Relaxed structures: Ga4AlAs3Sb2

One point defect at a time was put into Ga4AlAs3Sb2: As vacancy (next to 1 Al and 3 Ga); Al interstitial. The perfect cell has 30 atoms. Its lattice was held, and the atoms relaxed.

Ga4AlAs3Sb2 (Cm), relaxed in PBEsol (VASP):
{"group": "Cm", "cell": {"a": 7.171, "b": 4.14, "c": 17.041, "beta": 98.06}, "sites": [["Al", "2a", 0.1016, 0.5, 0.8047], ["As", "2a", 0.0469, 0, 0.1409], ["As", "2a", 0.1503, 0.5, 0.9504], ["As", "2a", 0.2533, 0, 0.76], ["Ga", "2a", 0.2049, 0, 0.6148], ["Ga", "2a", 0.3002, 0.5, 0.4005], ["Ga", "2a", 0.395, 0, 0.1851], ["Ga", "2a", 0.4985, 0.5, 0.9952], ["Sb", "2a", 0.3519, 0.5, 0.5561], ["Sb", "2a", 0.4474, 0, 0.3423]]}

A neutral As vacancy (next to 1 Al and 3 Ga) in Ga4AlAs3Sb2 (Cm), 30-atom cell, relaxed in r2SCAN (VASP):
29
Lattice="6.2184 -3.5902 0 -6.2184 -3.5902 0 2.0728 -1.1967 -16.9093" pbc="T T T"
Ga 4.225 -4.882 -16.792
Ga 0.122 -4.808 -16.792
Ga 2.437 -1.407 -16.396
As 2.145 -6.016 -16.051
As 0.064 -2.44 -16.051
Al 3.911 -2.258 -14.026
Al 1.961 -5.898 -13.621
Al -0.13 -2.339 -13.621
As 6.022 -3.477 -13.028
As -2.2 -3.557 -12.914
As 1.98 -3.496 -12.914
Ga -2.14 -3.598 -10.452
Ga 2.046 -3.528 -10.452
Ga 6.114 -3.53 -10.533
Sb -0.032 -4.754 -9.452
Sb 4.101 -4.776 -9.452
Sb 1.981 -1.144 -9.438
Ga 0.006 -4.79 -6.794
Ga 4.151 -4.79 -6.794
Ga 2.079 -1.2 -6.764
Sb 2.079 -5.983 -5.769
Sb 0.002 -2.399 -5.769
Sb 4.173 -2.409 -5.757
Ga 2.107 -6.048 -3.074
Ga 0.073 -2.391 -3.074
Ga 4.279 -2.471 -3.041
As -2.019 -3.645 -2.341
As 2.147 -3.609 -2.341
As 6.354 -3.669 -2.112

A neutral As vacancy (next to 1 Al and 3 Ga) in Ga4AlAs3Sb2 (Cm), 30-atom cell, relaxed in PBEsol (VASP):
29
Lattice="6.2107 -3.5857 0 -6.2107 -3.5857 0 2.0702 -1.1952 -16.8725" pbc="T T T"
Ga 0.076 -4.826 -16.728
Ga 4.217 -4.824 -16.728
Ga 2.444 -1.411 -16.375
As 2.142 -6.015 -16.028
As 0.07 -2.433 -16.028
Al 3.935 -2.272 -14.049
Al 1.97 -5.9 -13.591
Al -0.116 -2.341 -13.591
As 6.02 -3.476 -13.004
As -2.184 -3.575 -12.898
As 2.004 -3.493 -12.898
Ga 6.11 -3.528 -10.515
Ga -2.128 -3.607 -10.436
Ga 2.06 -3.526 -10.436
Sb 4.105 -4.781 -9.431
Sb -0.018 -4.75 -9.431
Sb 1.982 -1.144 -9.416
Ga 0.002 -4.783 -6.777
Ga 4.143 -4.782 -6.777
Ga 2.067 -1.194 -6.747
Sb 2.073 -5.969 -5.747
Sb -0.004 -2.396 -5.747
Sb 4.16 -2.402 -5.742
Ga 2.093 -6.03 -3.057
Ga 0.058 -2.383 -3.057
Ga 4.257 -2.458 -3.034
As -2.033 -3.636 -2.323
As 2.133 -3.592 -2.323
As 6.33 -3.655 -2.103

A neutral Al interstitial in Ga4AlAs3Sb2 (Cm), 30-atom cell, relaxed in r2SCAN (VASP):
31
Lattice="6.2184 -3.5902 0 -6.2184 -3.5902 0 2.0728 -1.1967 -16.9093" pbc="T T T"
Ga 0.009 -4.862 -16.74
Ga 4.146 -4.864 -16.72
Ga 2.076 -1.283 -16.74
As 2.072 -6.068 -16.017
As -0.002 -2.469 -16.016
As 4.152 -2.466 -16.017
Al 2.07 -6.07 -13.587
Al -0.009 -2.466 -13.585
Al 4.152 -2.463 -13.587
As -2.076 -3.665 -12.859
As 2.07 -3.666 -12.903
As 6.214 -3.666 -12.859
Ga 2.067 -3.664 -10.467
Ga -2.075 -3.666 -10.427
Ga 6.216 -3.666 -10.427
Sb -0.041 -4.882 -9.376
Sb 4.175 -4.881 -9.389
Sb 2.068 -1.229 -9.376
Al 2.07 -3.666 -7.69
Ga -0.098 -4.923 -6.68
Ga 4.24 -4.919 -6.695
Ga -4.144 -4.75 -6.68
Sb 2.077 -5.992 -5.631
Sb 0.055 -2.502 -5.644
Sb 4.088 -2.509 -5.631
Ga 2.078 -6.054 -2.964
Ga 0.016 -2.48 -2.977
Ga 4.143 -2.479 -2.964
As -2.064 -3.664 -2.285
As 2.076 -3.669 -2.256
As 6.22 -3.677 -2.285

A neutral Al interstitial in Ga4AlAs3Sb2 (Cm), 30-atom cell, relaxed in PBEsol (VASP):
31
Lattice="6.2107 -3.5857 0 -6.2107 -3.5857 0 2.0702 -1.1952 -16.8725" pbc="T T T"
Ga 0.012 -4.857 -16.708
Ga 4.139 -4.857 -16.673
Ga 2.075 -1.283 -16.708
As 2.068 -6.065 -15.991
As -0.002 -2.467 -15.991
As 4.15 -2.46 -15.991
Al 2.065 -6.067 -13.555
Al -0.012 -2.461 -13.552
Al 4.15 -2.456 -13.555
As 2.067 -3.661 -12.896
As -2.075 -3.659 -12.824
As 6.205 -3.661 -12.824
Ga 2.062 -3.658 -10.463
Ga -2.072 -3.663 -10.393
Ga 6.21 -3.661 -10.393
Sb 4.159 -4.869 -9.367
Sb -0.033 -4.87 -9.347
Sb 2.065 -1.238 -9.347
Al 2.063 -3.658 -7.659
Ga -0.13 -4.938 -6.663
Ga 4.264 -4.93 -6.691
Ga -4.136 -4.706 -6.663
Sb 2.077 -5.948 -5.616
Sb 0.081 -2.514 -5.636
Sb 4.052 -2.526 -5.616
Ga 2.076 -6.044 -2.954
Ga 0.022 -2.48 -2.973
Ga 4.135 -2.478 -2.954
As -2.059 -3.659 -2.292
As 6.213 -3.674 -2.292
As 2.074 -3.665 -2.245
